Relaxed structures: TaNbC2

In TaNbC2, every C atom was replaced by N or P. Each began in the structure of TaNbC2, and the atoms and the lattice relaxed within its symmetry.

TaNbC2 (P4/mmm), relaxed in LDA (VASP):
{"group": "P4/mmm", "cell": {"a": 3.143, "c": 4.428}, "sites": [["C", "1b", 0, 0, 0.5], ["C", "1c", 0.5, 0.5, 0], ["Nb", "1a", 0, 0, 0], ["Ta", "1d", 0.5, 0.5, 0.5]]}

TaNbC2 (P4/mmm), relaxed in r2SCAN+SOC (our DFT code):
{"group": "P4/mmm", "cell": {"a": 3.166, "c": 4.457}, "sites": [["C", "1b", 0, 0, 0.5], ["C", "1c", 0.5, 0.5, 0], ["Nb", "1a", 0, 0, 0], ["Ta", "1d", 0.5, 0.5, 0.5]]}

TaNbC2 (P4/mmm), relaxed in vdW-DF-cx (SIESTA):
{"group": "P4/mmm", "cell": {"a": 3.159, "c": 4.457}, "sites": [["C", "1b", 0, 0, 0.5], ["C", "1c", 0.5, 0.5, 0], ["Nb", "1a", 0, 0, 0], ["Ta", "1d", 0.5, 0.5, 0.5]]}

TaNbN2 (P4/mmm), unstable to distortion according to a learned potential, relaxed in LDA (VASP):
{"group": "P4/mmm", "cell": {"a": 3.097, "c": 4.369}, "sites": [["N", "1b", 0, 0, 0.5], ["N", "1c", 0.5, 0.5, 0], ["Nb", "1a", 0, 0, 0], ["Ta", "1d", 0.5, 0.5, 0.5]]}

TaNbN2 (P4/mmm), unstable to distortion according to a learned potential, relaxed in r2SCAN+SOC (our DFT code):
{"group": "P4/mmm", "cell": {"a": 3.116, "c": 4.398}, "sites": [["N", "1b", 0, 0, 0.5], ["N", "1c", 0.5, 0.5, 0], ["Nb", "1a", 0, 0, 0], ["Ta", "1d", 0.5, 0.5, 0.5]]}

TaNbN2 (P4/mmm), unstable to distortion according to a learned potential, relaxed in vdW-DF-cx (SIESTA):
{"group": "P4/mmm", "cell": {"a": 3.116, "c": 4.398}, "sites": [["N", "1b", 0, 0, 0.5], ["N", "1c", 0.5, 0.5, 0], ["Nb", "1a", 0, 0, 0], ["Ta", "1d", 0.5, 0.5, 0.5]]}

TaNbP2 (P4/mmm), unstable to distortion according to a learned potential, relaxed in LDA (VASP):
{"group": "P4/mmm", "cell": {"a": 3.537, "c": 5.015}, "sites": [["Nb", "1a", 0, 0, 0], ["P", "1b", 0, 0, 0.5], ["P", "1c", 0.5, 0.5, 0], ["Ta", "1d", 0.5, 0.5, 0.5]]}

TaNbP2 (P4/mmm), unstable to distortion according to a learned potential, relaxed in r2SCAN+SOC (our DFT code):
{"group": "P4/mmm", "cell": {"a": 3.57, "c": 5.064}, "sites": [["Nb", "1a", 0, 0, 0], ["P", "1b", 0, 0, 0.5], ["P", "1c", 0.5, 0.5, 0], ["Ta", "1d", 0.5, 0.5, 0.5]]}

TaNbP2 (P4/mmm), unstable to distortion according to a learned potential, relaxed in vdW-DF-cx (SIESTA):
{"group": "P4/mmm", "cell": {"a": 3.566, "c": 5.05}, "sites": [["Nb", "1a", 0, 0, 0], ["P", "1b", 0, 0, 0.5], ["P", "1c", 0.5, 0.5, 0], ["Ta", "1d", 0.5, 0.5, 0.5]]}

TaNbN2 (P4/mmm), held on the lattice of TaNbC2, relaxed in r2SCAN (our DFT code):
{"group": "P4/mmm", "cell": {"a": 3.166, "c": 4.459}, "sites": [["N", "1b", 0, 0, 0.5], ["N", "1c", 0.5, 0.5, 0], ["Nb", "1a", 0, 0, 0], ["Ta", "1d", 0.5, 0.5, 0.5]]}

TaNbN2 (P4/mmm), held on the lattice of TaNbC2, relaxed in PBEsol (our DFT code):
{"group": "P4/mmm", "cell": {"a": 3.147, "c": 4.433}, "sites": [["N", "1b", 0, 0, 0.5], ["N", "1c", 0.5, 0.5, 0], ["Nb", "1a", 0, 0, 0], ["Ta", "1d", 0.5, 0.5, 0.5]]}

TaNbN2 (P4/mmm), held on the lattice of TaNbC2, relaxed in LDA (VASP):
{"group": "P4/mmm", "cell": {"a": 3.143, "c": 4.428}, "sites": [["N", "1b", 0, 0, 0.5], ["N", "1c", 0.5, 0.5, 0], ["Nb", "1a", 0, 0, 0], ["Ta", "1d", 0.5, 0.5, 0.5]]}

TaNbN2 (P4/mmm), held on the lattice of TaNbC2, relaxed in r2SCAN+SOC (our DFT code):
{"group": "P4/mmm", "cell": {"a": 3.166, "c": 4.457}, "sites": [["N", "1b", 0, 0, 0.5], ["N", "1c", 0.5, 0.5, 0], ["Nb", "1a", 0, 0, 0], ["Ta", "1d", 0.5, 0.5, 0.5]]}

TaNbN2 (P4/mmm), held on the lattice of TaNbC2, relaxed in vdW-DF-cx (SIESTA):
{"group": "P4/mmm", "cell": {"a": 3.159, "c": 4.457}, "sites": [["N", "1b", 0, 0, 0.5], ["N", "1c", 0.5, 0.5, 0], ["Nb", "1a", 0, 0, 0], ["Ta", "1d", 0.5, 0.5, 0.5]]}
